Crystal record: Sn4Hg3PbSe2Te6 (Pm)

This crystal was derived from Sn2Ge2SeTe3 (R3m; itself made from GeTe by substitution) by replacing 25% of the Ge by Pb in an ordered pattern, then replacing Ge by Hg.

Method
Structure relaxed by PBEsol in the program VASP. Also run on that structure: r2SCAN (VASP). Relaxed separately: the machine-learned potential PET-OMAD-S.

Computing times, on virtual CPUs of a shared AMD EPYC server
Method | k-points | One run
PBEsol (VASP) | 8×4×2 | 3.3 min on 8 CPUs
r2SCAN (VASP) | 8×4×2 | 7 min on 16 CPUs
PET-OMAD-S | n/a | under 1 s on 1 CPU
One run is the wall time to compute the 16-atom cell from scratch, at fixed geometry with those k-points, plus any analysis of its bands, orbitals and charges, which differs between methods.

The density of states is a broadened average over interpolated bands, and can be 20% or more from the value at the Fermi level itself.

Structure
The crystal is monoclinic (Pm). Its primitive cell in extended XYZ format, in Å:
16
Lattice="4.3518 0 0 0 -7.4903 0.0289 0 2.5432 -14.05" pbc="T T T"
Pb 2.176 -6.222 -6.908
Hg 0 -2.542 -7.002
Hg 0 -0.032 -10.366
Hg 2.176 -3.711 -10.504
Se 0 0.008 -5.216
Se 2.176 -3.657 -5.296
Sn 0 -4.941 -13.948
Sn 2.176 -1.178 -14.026
Sn 0 -4.965 -3.698
Sn 2.176 -1.221 -3.695
Te 2.176 -6.186 -1.815
Te 0 -2.442 -1.785
Te 0 -5.012 -8.831
Te 2.176 -1.371 -8.696
Te 2.176 1.33 -12.212
Te 0 -2.381 -12.192

Stability
At 0 K, PET-OMAD-S finds a vibration that is very soft or unstable.

Properties
Property | Method and value
Formation energy (eV/atom) | PBEsol gives −0.238, PET-OMAD-S gives −0.245
Volume per atom (Å³) | PBEsol gives 28.60, PET-OMAD-S gives 28.55
Density of states within 0.4 eV of E_F (states/eV per atom) | PBEsol gives 0.33, r2SCAN gives 0.29

It has no band gap in PBEsol.